Relaxed structures: Sr2HfLaO6

In Sr2HfLaO6, every Hf atom was replaced by Ti or Zr. Each began in the structure of Sr2HfLaO6, and the atoms and the lattice relaxed within its symmetry.

Sr2HfLaO6 (Fm-3m), unstable to distortion according to a learned potential, relaxed in r2SCAN (VASP):
{"group": "Fm-3m", "cell": {"a": 8.662}, "sites": [["Hf", "4b", 0, 0, 0.5], ["La", "4a", 0, 0, 0], ["O", "24e", 0, 0, 0.2643], ["Sr", "8c", 0.25, 0.25, 0.25]]}

Sr2TiLaO6 (Fm-3m), unstable to distortion according to a learned potential, relaxed in LDA (VASP):
{"group": "Fm-3m", "cell": {"a": 8.335}, "sites": [["La", "4a", 0, 0, 0], ["O", "24e", 0, 0, 0.2699], ["Sr", "8c", 0.25, 0.25, 0.25], ["Ti", "4b", 0, 0, 0.5]]}

Sr2ZrLaO6 (Fm-3m), unstable to distortion according to a learned potential, relaxed in LDA (VASP):
{"group": "Fm-3m", "cell": {"a": 8.575}, "sites": [["La", "4a", 0, 0, 0], ["O", "24e", 0, 0, 0.2622], ["Sr", "8c", 0.25, 0.25, 0.25], ["Zr", "4b", 0, 0, 0.5]]}
